Relaxed structures: ScNiF5

One point defect at a time was put into ScNiF5: F vacancy (3-fold site); F interstitial; He interstitial. The perfect cell has 28 atoms. Its lattice was held, and the atoms relaxed.

ScNiF5 (C2/c), spin-polarized, not the ground state, relaxed in r2SCAN:
{"group": "C2/c", "cell": {"a": 8.566, "b": 6.356, "c": 7.164, "beta": 114.22}, "sites": [["F", "4e", 0, 0.1236, 0.25], ["F", "8f", 0.0121, 0.3155, 0.958], ["F", "8f", 0.2494, 0.035, 0.6325], ["Ni", "4a", 0, 0, 0], ["Sc", "4e", 0, 0.4521, 0.25]]}

ScNiF5 (C2/c), spin-polarized, not the ground state, relaxed in PBEsol:
{"group": "C2/c", "cell": {"a": 8.541, "b": 6.34, "c": 7.151, "beta": 114.3}, "sites": [["F", "4e", 0, 0.1239, 0.25], ["F", "8f", 0.0112, 0.3154, 0.9588], ["F", "8f", 0.2495, 0.033, 0.6318], ["Ni", "4a", 0, 0, 0], ["Sc", "4e", 0, 0.4528, 0.25]]}

A neutral F vacancy (3-fold site) in ScNiF5 (C2/c), 28-atom cell, spin-polarized, not the ground state, relaxed in r2SCAN:
27
Lattice="0 -6.3562 0 -1.3284 3.1781 -6.5368 8.5657 0 0.0202" pbc="T T T"
Ni 2.837 0.015 -6.26
F 6.961 1.16 -6.291
F 2.695 -1.989 -6.232
F 0.415 -3.456 -5.687
F 4.618 -0.182 -5.478
Sc 2.216 -3.458 -4.895
F 6.499 -2.383 -4.885
Sc 6.499 -0.3 -4.885
F -0.186 -0.182 -4.312
F 4.016 -3.456 -4.103
F 1.737 -1.989 -3.558
Ni 1.595 0.015 -3.53
F 6.036 1.16 -3.479
F 1.371 -4.37 -3.159
Ni 5.763 -3.185 -3.217
F 5.569 -1.183 -2.907
F 7.567 -2.997 -2.452
F 3.276 0.214 -2.542
Sc 0.764 -2.834 -1.654
F 0.736 -0.766 -1.698
F 5.024 -3.944 -1.556
Sc 4.996 0.344 -1.6
F 6.759 0.181 -0.781
F 2.485 -2.964 -0.711
F 0.191 -4.361 -0.346
F 4.389 -1.192 -0.094
Ni -0.003 -0.007 -0.036

A neutral F vacancy (3-fold site) in ScNiF5 (C2/c), 28-atom cell, spin-polarized, not the ground state, relaxed in PBEsol:
27
Lattice="0 -6.34 0 -1.3182 3.17 -6.5191 8.5408 0 0.0118" pbc="T T T"
Ni 2.842 0.018 -6.259
F 6.947 1.151 -6.287
F 2.703 -1.972 -6.227
F 0.419 -3.436 -5.675
F 4.606 -0.164 -5.462
Sc 2.214 -3.423 -4.885
F 6.485 -2.374 -4.879
Sc 6.485 -0.299 -4.879
F -0.178 -0.164 -4.307
F 4.009 -3.436 -4.094
F 1.725 -1.972 -3.542
Ni 1.586 0.018 -3.511
F 6.022 1.151 -3.471
F 1.389 -4.357 -3.175
Ni 5.755 -3.183 -3.221
F 5.568 -1.185 -2.913
F 3.273 0.203 -2.554
F 7.555 -3.006 -2.459
F 0.726 -0.775 -1.678
F 5.02 -3.945 -1.573
Sc 0.76 -2.83 -1.639
Sc 4.986 0.34 -1.612
F 6.732 0.164 -0.78
F 2.473 -2.967 -0.697
F 0.178 -4.355 -0.338
F 4.357 -1.187 -0.076
Ni 8.532 -0.013 -0.018

A neutral F interstitial in ScNiF5 (C2/c), 28-atom cell, spin-polarized, not the ground state, relaxed in r2SCAN:
29
Lattice="0 -6.3562 0 -1.3284 3.1781 -6.5368 8.5657 0 0.0202" pbc="T T T"
F -1.227 1.097 -6.465
Ni 7.181 -3.181 -6.413
F 2.831 -2.06 -6.077
F 4.803 -0.008 -5.947
F 0.385 -3.273 -5.594
Sc 6.57 -0.122 -5.018
Sc 2.181 -3.595 -4.802
F 6.321 -2.161 -4.807
F 2.307 0.538 -4.828
F -0.162 -0.338 -4.252
F 6.625 1.83 -4.326
F 4.016 -3.643 -4.045
F 1.768 -2.071 -3.404
F 5.642 -0.08 -3.286
Ni 5.755 -3.262 -3.232
Ni 1.463 -0.076 -3.243
F 1.168 -4.436 -3.081
F 7.492 -2.862 -2.422
F 3.065 0.176 -2.2
F 4.919 -2.009 -2.096
F 5.179 -4.37 -1.669
Sc 0.754 -2.91 -1.681
F 0.626 -0.697 -1.657
Sc 4.916 -0.04 -1.457
F 2.551 -3.234 -0.89
F 6.71 -0.133 -0.579
F 0.108 -4.444 -0.404
Ni 4.321 -3.329 -0.06
F 4.154 -1.243 -0.015

A neutral F interstitial in ScNiF5 (C2/c), 28-atom cell, spin-polarized, not the ground state, relaxed in PBEsol:
29
Lattice="0 -6.34 0 -1.3182 3.17 -6.5191 8.5408 0 0.0118" pbc="T T T"
F -1.24 1.101 -6.456
Ni 7.171 -3.164 -6.413
F 2.819 -2.06 -6.078
F 4.783 -0.038 -5.921
F 0.39 -3.271 -5.594
Sc 6.555 -0.118 -5.007
Sc 2.177 -3.587 -4.792
F 6.325 -2.166 -4.807
F 2.303 0.543 -4.821
F 6.605 1.821 -4.332
F -0.16 -0.335 -4.246
F 3.995 -3.614 -4.044
F 1.754 -2.066 -3.395
F 5.635 -0.078 -3.28
Ni 5.741 -3.253 -3.229
Ni 1.462 -0.077 -3.236
F 1.179 -4.425 -3.075
F 7.485 -2.875 -2.418
F 3.063 0.17 -2.196
F 4.913 -1.995 -2.088
F 5.143 -4.344 -1.664
Sc 0.755 -2.902 -1.677
F 0.627 -0.701 -1.651
Sc 4.905 -0.041 -1.461
F 2.542 -3.221 -0.876
F 6.702 -0.103 -0.597
F 0.118 -4.428 -0.389
Ni 4.303 -3.329 -0.054
F 4.163 -1.247 -0.012

A neutral He interstitial in ScNiF5 (C2/c), 28-atom cell, spin-polarized, not the ground state, relaxed in r2SCAN:
29
Lattice="0 -6.3562 0 -1.3284 3.1781 -6.5368 8.5657 0 0.0202" pbc="T T T"
Ni 2.947 -0.004 -6.515
F 2.75 -2.008 -6.261
F 7.005 1.175 -6.249
F 0.428 -3.409 -5.699
F 4.704 -0.217 -5.664
Sc 2.218 -3.48 -4.912
F 6.529 -2.398 -4.883
Sc 6.503 -0.304 -4.886
F 2.238 0.795 -4.881
F 4.047 -3.418 -4.2
F -0.263 -0.194 -4.138
F 1.663 -2 -3.58
F 5.997 1.189 -3.527
Ni 5.767 -3.175 -3.268
Ni 1.478 0.012 -3.265
F 1.254 -4.338 -2.983
F 5.596 -1.143 -3.003
F 7.492 -2.96 -2.368
He 3.599 -2.037 -2.375
F 3.23 0.289 -2.406
F 5.006 -3.946 -1.631
Sc 0.722 -2.882 -1.618
F 0.756 -0.794 -1.636
Sc 5.031 0.322 -1.629
F 6.817 0.213 -0.843
F 2.456 -3.04 -0.716
F 0.175 -4.357 -0.28
F 4.486 -1.176 -0.288
Ni 0.001 -0.006 -0.007

A neutral He interstitial in ScNiF5 (C2/c), 28-atom cell, spin-polarized, not the ground state, relaxed in PBEsol:
29
Lattice="0 -6.34 0 -1.3182 3.17 -6.5191 8.5408 0 0.0118" pbc="T T T"
Ni 2.945 -0.004 -6.502
F 2.757 -2.001 -6.252
F 7.001 1.172 -6.245
F 0.434 -3.39 -5.689
F 4.698 -0.203 -5.658
Sc 2.216 -3.466 -4.901
F 6.513 -2.391 -4.878
Sc 6.488 -0.301 -4.88
F 2.233 0.794 -4.872
F 4.037 -3.402 -4.187
F -0.262 -0.183 -4.122
F 1.65 -1.993 -3.568
F 5.972 1.184 -3.518
Ni 5.754 -3.169 -3.266
Ni 1.477 0.013 -3.258
F 1.263 -4.327 -2.983
F 5.589 -1.143 -3.005
F 7.477 -2.963 -2.376
He 3.587 -2.028 -2.372
F 3.224 0.284 -2.406
F 4.999 -3.939 -1.629
Sc 0.723 -2.878 -1.616
F 0.756 -0.793 -1.633
Sc 5.018 0.317 -1.63
F 6.796 0.201 -0.844
F 2.452 -3.042 -0.719
F 0.167 -4.347 -0.274
F 4.465 -1.172 -0.283
Ni 0.001 -0.006 -0.008
